Relaxed structures: HfZr2CN2

Films of HfZr2CN2 with (010) faces were cut to different thicknesses. Each has the bulk's composition, and bare surfaces. Indices refer to the conventional cell of the ordered crystal (Imm2). The in-plane lattice was held at the bulk's, and all atoms relaxed.

The (010) surface of HfZr2CN2 (Imm2), 4.6 Å film, relaxed in PBEsol (Quantum ESPRESSO):
12
Lattice="9.7219 0 0 0 3.2349 0 0 0 15.2834" pbc="T T F"
N 1.617 1.617 6.516
C 4.829 1.617 6.458
N 8.14 1.617 6.514
Zr 0.014 0 6.593
Hf 3.243 0 6.612
Zr 6.46 0 6.557
Zr 1.599 1.617 8.727
Zr 4.875 1.617 8.69
Hf 8.104 1.617 8.671
N 3.279 0 8.769
N 6.478 0 8.768
C 9.69 0 8.825

The (010) surface of HfZr2CN2 (Imm2), 6.9 Å film, relaxed in PBEsol (Quantum ESPRESSO):
18
Lattice="9.7219 0 0 0 3.2349 0 0 0 17.5668" pbc="T T F"
N 1.615 1.617 6.468
C 4.834 1.617 6.452
N 8.14 1.617 6.499
Zr 0.005 0 6.604
Hf 3.244 0 6.636
Zr 6.465 0 6.607
N 3.254 0 8.783
N 6.497 0 8.783
C 9.695 0 8.783
Zr 1.609 1.617 8.783
Zr 4.87 1.617 8.783
Hf 8.106 1.617 8.783
Hf 3.244 0 10.931
Zr 0.005 0 10.963
Zr 6.465 0 10.96
N 1.615 1.617 11.099
C 4.834 1.617 11.115
N 8.14 1.617 11.068

The (010) surface of HfZr2CN2 (Imm2), 9.1 Å film, relaxed in PBEsol (Quantum ESPRESSO):
24
Lattice="9.7219 0 0 0 3.2349 0 0 0 19.8503" pbc="T T F"
N 1.625 1.617 6.515
C 4.833 1.617 6.46
N 8.131 1.617 6.525
Zr 0.007 0 6.614
Hf 3.242 0 6.634
Zr 6.463 0 6.587
N 3.248 0 8.723
N 6.507 0 8.693
C 9.691 0 8.738
Zr 1.594 1.617 8.85
Zr 4.875 1.617 8.82
Hf 8.116 1.617 8.826
Zr 0.014 0 11.03
Hf 3.255 0 11.025
Zr 6.455 0 11.001
C 4.83 1.617 11.112
N 8.109 1.617 11.127
N 1.646 1.617 11.157
Zr 4.868 1.617 13.236
Hf 8.103 1.617 13.216
N 3.27 0 13.325
N 6.486 0 13.336
Zr 1.602 1.617 13.264
C 9.694 0 13.39
